Relaxed structures: LaTaO4

In LaTaO4, one O atom in 16 (site 3 of 4) was replaced by N or P. All runs used one cell of 24 atoms, in which the atoms and the lattice relaxed.

N substituting for O (site 3 of 4) in LaTaO4 (Cmc21), 1 in 16, spin-polarized, relaxed in PBE (Quantum ESPRESSO):
24
Lattice="3.9842 -0.0366 5.6855 -3.9834 -0.032 5.685 1.9962 -7.4276 0.0452" pbc="T T T"
La 2.005 -4.958 0.993
O -0.01 -1.21 1.432
N 1.991 -2.936 2.45
O 0.005 -5.018 2.598
O -2.045 -0.472 3.188
O 2.041 -0.529 3.197
La -0.016 -2.609 3.833
Ta 0.004 -6.194 4.128
Ta 3.99 -6.205 4.128
O 1.998 -6.195 4.291
O 0.004 -4.487 5.297
O 3.987 -4.525 5.282
O -2.018 -2.482 5.415
O 2.021 -2.469 5.41
O -0.035 -6.964 6.06
O 4.018 -6.997 6.055
La 1.995 -4.896 6.668
Ta -1.989 -1.3 6.912
Ta 1.999 -1.292 6.916
O 0.009 -1.264 7.018
O 1.989 -2.997 8.092
O 0.005 -5.084 8.274
La 0.023 -2.648 9.5
O 1.993 -6.162 9.999

P substituting for O (site 3 of 4) in LaTaO4 (Cmc21), 1 in 16, spin-polarized, relaxed in PBE (Quantum ESPRESSO):
24
Lattice="3.9664 0.2059 5.8769 -3.9306 0.1441 5.8526 1.9146 -7.3661 -0.2319" pbc="T T T"
O 0.01 -1.241 1.656
O 0.029 -5.23 2.092
P 2.296 -3.182 2.767
O 2.023 -0.488 3.333
O -2.029 -0.434 3.345
Ta -0.007 -5.918 3.864
Ta 3.845 -5.914 3.949
La -0.043 -1.991 4.114
O 1.92 -6.288 4.196
O 0.014 -4.327 5.005
O 3.849 -4.351 5.11
O -0.458 -6.911 5.687
O 4.344 -6.947 5.679
O -1.9 -2.253 5.72
O 1.88 -2.245 5.829
La -2.023 -4.885 6.351
La 1.895 -4.431 6.919
Ta -1.901 -0.963 7.223
O 0.033 -0.506 7.164
Ta 1.963 -0.962 7.285
O -0.172 -5.122 7.982
O 1.882 -2.61 8.434
O 1.932 -5.612 9.648
La 0.061 -1.541 10.304
